Relaxed structures: La3Mn2Sb3O14

In La3Mn2Sb3O14, a fraction x of the Mn atoms was replaced by Fe. Every composition used one cell of 22 atoms with 2 of these sites, and the atoms and the lattice relaxed.

La3Mn2Sb3O14 (R-3m), spin-polarized, relaxed in r2SCAN (VASP):
{"group": "R-3m", "cell": {"a": 7.559, "c": 17.785}, "sites": [["La", "9d", 0, 0.5, 0.5], ["Mn", "3a", 0, 0, 0], ["Mn", "3b", 0, 0, 0.5], ["O", "6c", 0, 0, 0.1127], ["O", "18h", 0.0402, 0.5201, 0.1085], ["O", "18h", 0.0709, 0.5355, 0.3523], ["Sb", "9e", 0, 0.5, 0]]}

La3Mn2Sb3O14 (R-3m), spin-polarized, relaxed in PBEsol (VASP):
{"group": "R-3m", "cell": {"a": 7.555, "c": 17.662}, "sites": [["La", "9d", 0, 0.5, 0.5], ["Mn", "3a", 0, 0, 0], ["Mn", "3b", 0, 0, 0.5], ["O", "6c", 0, 0, 0.1123], ["O", "18h", 0.0421, 0.5211, 0.11], ["O", "18h", 0.0688, 0.5344, 0.3538], ["Sb", "9e", 0, 0.5, 0]]}

La3MnFeSb3O14 (R-3m), spin-polarized, relaxed in PBEsol (VASP):
{"group": "R-3m", "cell": {"a": 7.556, "c": 17.6}, "sites": [["Fe", "3a", 0, 0, 0], ["La", "9d", 0, 0.5, 0.5], ["Mn", "3b", 0, 0, 0.5], ["O", "6c", 0, 0, 0.1102], ["O", "18h", 0.0415, 0.5207, 0.1104], ["O", "18h", 0.0692, 0.5346, 0.3539], ["Sb", "9e", 0, 0.5, 0]]}

La3Fe2Sb3O14 (R-3m), spin-polarized, relaxed in PBEsol (VASP):
{"group": "R-3m", "cell": {"a": 7.533, "c": 17.573}, "sites": [["Fe", "3a", 0, 0, 0], ["Fe", "3b", 0, 0, 0.5], ["La", "9d", 0, 0.5, 0.5], ["O", "6c", 0, 0, 0.1112], ["O", "18h", 0.0493, 0.5246, 0.1107], ["O", "18h", 0.07, 0.535, 0.3557], ["Sb", "9e", 0, 0.5, 0]]}
